Tetragonal ScZr2Zn3 from first principles

The starting structure is a calculated one from the Alexandria database (agm003438098).

Method
Our DFT code relaxed the cell in r2SCAN, with our DFT code's soft PAW datasets, plane waves to 500 eV, Gaussian smearing of 0.1 eV. That geometry also served for the hybrid HSE06 (our DFT code). A copy was also relaxed with PBEsol (our DFT code) and the machine-learned potential PET-MAD-S 1.6.

Computing times, on virtual CPUs of a shared AMD EPYC server
Method | k-points | One run
r2SCAN (our DFT code) | 11×11×4 | 33 s on 1 CPU
r2SCAN (VASP) | 11×11×4 | not given
PBEsol (our DFT code) | 11×11×4 | 26 s on 1 CPU
r2SCAN+D3(BJ)+SOC (our DFT code) | 11×11×4 | 74 s on 1 CPU
HSE06 (our DFT code) | 10×10×4 | 64 s on 6 CPUs
PET-MAD-S 1.6 | n/a | under 1 s on 1 CPU
One run is the wall time to compute the 6-atom cell from scratch, at fixed geometry with those k-points, plus any analysis of its bands, orbitals and charges, which differs between methods.

HSE06 tends to make a metal's bands too wide and its moments too large, so a GGA is often nearer to measurement. The density of states is a broadened average over interpolated bands, and can be 20% or more from the value at the Fermi level itself.

Structure
data_ScZr2Zn3
_symmetry_space_group_name_H-M 'P4/mmm'
_symmetry_Int_Tables_number 123
_cell_length_a 3.309
_cell_length_b 3.309
_cell_length_c 10.06
_cell_angle_alpha 90
_cell_angle_beta 90
_cell_angle_gamma 90
loop_
_atom_site_label
_atom_site_fract_x
_atom_site_fract_y
_atom_site_fract_z
Sc1 0 0 0
Zn1 0.5 0.5 0.5
Zn2 0.5 0.5 0.1631
Zr1 0 0 0.3331

Stability
At 0 K, PBEsol finds no imaginary vibration at the zone centre.

Properties
Property | r2SCAN | HSE06 | PBEsol | PET-MAD-S 1.6
Formation energy (eV/atom) | −0.350 | n/a | −0.322 | −0.357
Volume per atom (Å³) | 18.36 | n/a | 17.84 | 18.42
Bulk modulus (GPa) | n/a | n/a | 105 | 92
Density of states at E_F (states/eV per atom) | 0.69 | 0.52 | 0.79 | n/a
Shear modulus (GPa) | n/a | n/a | 39 | 27
Debye temperature from elasticity (K) | n/a | n/a | 313 | 260
Highest phonon at Γ (cm⁻¹) | n/a | n/a | 213 | 207

It has no band gap in r2SCAN, and the states at the Fermi level are mainly Zr d and Sc d. It has none in HSE06 either.